Relaxed structures: La2InGa

In La2InGa, every Ga atom was replaced by Al, Ge, Cd or Sn. Each began in the structure of La2InGa, and the atoms and the lattice relaxed within its symmetry.

La2InGa (P4/mmm), relaxed in r2SCAN (our DFT code):
{"group": "P4/mmm", "cell": {"a": 3.84, "c": 7.831}, "sites": [["Ga", "1d", 0.5, 0.5, 0.5], ["In", "1c", 0.5, 0.5, 0], ["La", "2g", 0, 0, 0.2642]]}

La2InGa (P4/mmm), relaxed in PBEsol (our DFT code):
{"group": "P4/mmm", "cell": {"a": 3.775, "c": 7.717}, "sites": [["Ga", "1d", 0.5, 0.5, 0.5], ["In", "1c", 0.5, 0.5, 0], ["La", "2g", 0, 0, 0.265]]}

La2InGa (P4/mmm), relaxed in rev-vdW-DF2 (Quantum ESPRESSO):
{"group": "P4/mmm", "cell": {"a": 3.812, "c": 7.774}, "sites": [["Ga", "1d", 0.5, 0.5, 0.5], ["In", "1c", 0.5, 0.5, 0], ["La", "2g", 0, 0, 0.2644]]}

La2InGa (P4/mmm), relaxed in SCAN (VASP):
{"group": "P4/mmm", "cell": {"a": 3.861, "c": 7.714}, "sites": [["Ga", "1d", 0.5, 0.5, 0.5], ["In", "1c", 0.5, 0.5, 0], ["La", "2g", 0, 0, 0.2635]]}

La2InGa (P4/mmm), relaxed in SCAN+rVV10 (VASP):
{"group": "P4/mmm", "cell": {"a": 3.845, "c": 7.7}, "sites": [["Ga", "1d", 0.5, 0.5, 0.5], ["In", "1c", 0.5, 0.5, 0], ["La", "2g", 0, 0, 0.2637]]}

La2InAl (P4/mmm), relaxed in SCAN (VASP):
{"group": "P4/mmm", "cell": {"a": 3.872, "c": 7.774}, "sites": [["Al", "1d", 0.5, 0.5, 0.5], ["In", "1c", 0.5, 0.5, 0], ["La", "2g", 0, 0, 0.2591]]}

La2InAl (P4/mmm), relaxed in SCAN+rVV10 (VASP):
{"group": "P4/mmm", "cell": {"a": 3.861, "c": 7.757}, "sites": [["Al", "1d", 0.5, 0.5, 0.5], ["In", "1c", 0.5, 0.5, 0], ["La", "2g", 0, 0, 0.2591]]}

La2InAl (P4/mmm), relaxed in HSE06 (our DFT code):
{"group": "P4/mmm", "cell": {"a": 3.877, "c": 7.778}, "sites": [["Al", "1d", 0.5, 0.5, 0.5], ["In", "1c", 0.5, 0.5, 0], ["La", "2g", 0, 0, 0.2588]]}

La2InGe (P4/mmm), unstable to distortion according to a learned potential, relaxed in r2SCAN (our DFT code):
{"group": "P4/mmm", "cell": {"a": 3.99, "c": 7.121}, "sites": [["Ge", "1d", 0.5, 0.5, 0.5], ["In", "1c", 0.5, 0.5, 0], ["La", "2g", 0, 0, 0.2807]]}

La2InGe (P4/mmm), unstable to distortion according to a learned potential, relaxed in SCAN (VASP):
{"group": "P4/mmm", "cell": {"a": 3.967, "c": 7.136}, "sites": [["Ge", "1d", 0.5, 0.5, 0.5], ["In", "1c", 0.5, 0.5, 0], ["La", "2g", 0, 0, 0.2802]]}

La2InGe (P4/mmm), unstable to distortion according to a learned potential, relaxed in SCAN+rVV10 (VASP):
{"group": "P4/mmm", "cell": {"a": 3.955, "c": 7.101}, "sites": [["Ge", "1d", 0.5, 0.5, 0.5], ["In", "1c", 0.5, 0.5, 0], ["La", "2g", 0, 0, 0.2801]]}

La2InGe (P4/mmm), unstable to distortion according to a learned potential, relaxed in HSE06 (our DFT code):
{"group": "P4/mmm", "cell": {"a": 3.991, "c": 7.072}, "sites": [["Ge", "1d", 0.5, 0.5, 0.5], ["In", "1c", 0.5, 0.5, 0], ["La", "2g", 0, 0, 0.2806]]}

La2InCd (P4/mmm), relaxed in PBEsol (our DFT code):
{"group": "P4/mmm", "cell": {"a": 3.817, "c": 8.015}, "sites": [["Cd", "1d", 0.5, 0.5, 0.5], ["In", "1c", 0.5, 0.5, 0], ["La", "2g", 0, 0, 0.2513]]}

La2InCd (P4/mmm), relaxed in SCAN (VASP):
{"group": "P4/mmm", "cell": {"a": 3.911, "c": 7.965}, "sites": [["Cd", "1d", 0.5, 0.5, 0.5], ["In", "1c", 0.5, 0.5, 0], ["La", "2g", 0, 0, 0.2516]]}

La2InCd (P4/mmm), relaxed in SCAN+rVV10 (VASP):
{"group": "P4/mmm", "cell": {"a": 3.901, "c": 7.934}, "sites": [["Cd", "1d", 0.5, 0.5, 0.5], ["In", "1c", 0.5, 0.5, 0], ["La", "2g", 0, 0, 0.2518]]}

La2InCd (P4/mmm), relaxed in HSE06 (our DFT code):
{"group": "P4/mmm", "cell": {"a": 3.921, "c": 8.063}, "sites": [["Cd", "1d", 0.5, 0.5, 0.5], ["In", "1c", 0.5, 0.5, 0], ["La", "2g", 0, 0, 0.248]]}

La2InSn (P4/mmm), relaxed in PBEsol (our DFT code):
{"group": "P4/mmm", "cell": {"a": 4.172, "c": 6.683}, "sites": [["In", "1c", 0.5, 0.5, 0], ["La", "2g", 0, 0, 0.2647], ["Sn", "1d", 0.5, 0.5, 0.5]]}

La2InSn (P4/mmm), relaxed in rev-vdW-DF2 (Quantum ESPRESSO):
{"group": "P4/mmm", "cell": {"a": 4.192, "c": 6.802}, "sites": [["In", "1c", 0.5, 0.5, 0], ["La", "2g", 0, 0, 0.2637], ["Sn", "1d", 0.5, 0.5, 0.5]]}

La2InSn (P4/mmm), relaxed in SCAN (VASP):
{"group": "P4/mmm", "cell": {"a": 4.21, "c": 6.809}, "sites": [["In", "1c", 0.5, 0.5, 0], ["La", "2g", 0, 0, 0.2665], ["Sn", "1d", 0.5, 0.5, 0.5]]}

La2InSn (P4/mmm), relaxed in SCAN+rVV10 (VASP):
{"group": "P4/mmm", "cell": {"a": 4.186, "c": 6.809}, "sites": [["In", "1c", 0.5, 0.5, 0], ["La", "2g", 0, 0, 0.2665], ["Sn", "1d", 0.5, 0.5, 0.5]]}

La2InSn (P4/mmm), relaxed in HSE06 (our DFT code):
{"group": "P4/mmm", "cell": {"a": 4.159, "c": 7.073}, "sites": [["In", "1c", 0.5, 0.5, 0], ["La", "2g", 0, 0, 0.2667], ["Sn", "1d", 0.5, 0.5, 0.5]]}

La2InSn (P4/mmm), held on the lattice of La2InGa, relaxed in r2SCAN (our DFT code):
{"group": "P4/mmm", "cell": {"a": 3.84, "c": 7.831}, "sites": [["In", "1c", 0.5, 0.5, 0], ["La", "2g", 0, 0, 0.2526], ["Sn", "1d", 0.5, 0.5, 0.5]]}

La2InSn (P4/mmm), held on the lattice of La2InGa, relaxed in PBEsol (our DFT code):
{"group": "P4/mmm", "cell": {"a": 3.775, "c": 7.717}, "sites": [["In", "1c", 0.5, 0.5, 0], ["La", "2g", 0, 0, 0.2511], ["Sn", "1d", 0.5, 0.5, 0.5]]}

La2InSn (P4/mmm), held on the lattice of La2InGa, relaxed in SCAN (VASP):
{"group": "P4/mmm", "cell": {"a": 3.861, "c": 7.713}, "sites": [["In", "1c", 0.5, 0.5, 0], ["La", "2g", 0, 0, 0.2526], ["Sn", "1d", 0.5, 0.5, 0.5]]}

La2InSn (P4/mmm), held on the lattice of La2InGa, relaxed in SCAN+rVV10 (VASP):
{"group": "P4/mmm", "cell": {"a": 3.844, "c": 7.702}, "sites": [["In", "1c", 0.5, 0.5, 0], ["La", "2g", 0, 0, 0.2532], ["Sn", "1d", 0.5, 0.5, 0.5]]}

La2InSn (P4/mmm), held on the lattice of La2InGa, relaxed in HSE06 (our DFT code):
{"group": "P4/mmm", "cell": {"a": 3.859, "c": 7.75}, "sites": [["In", "1c", 0.5, 0.5, 0], ["La", "2g", 0, 0, 0.2551], ["Sn", "1d", 0.5, 0.5, 0.5]]}
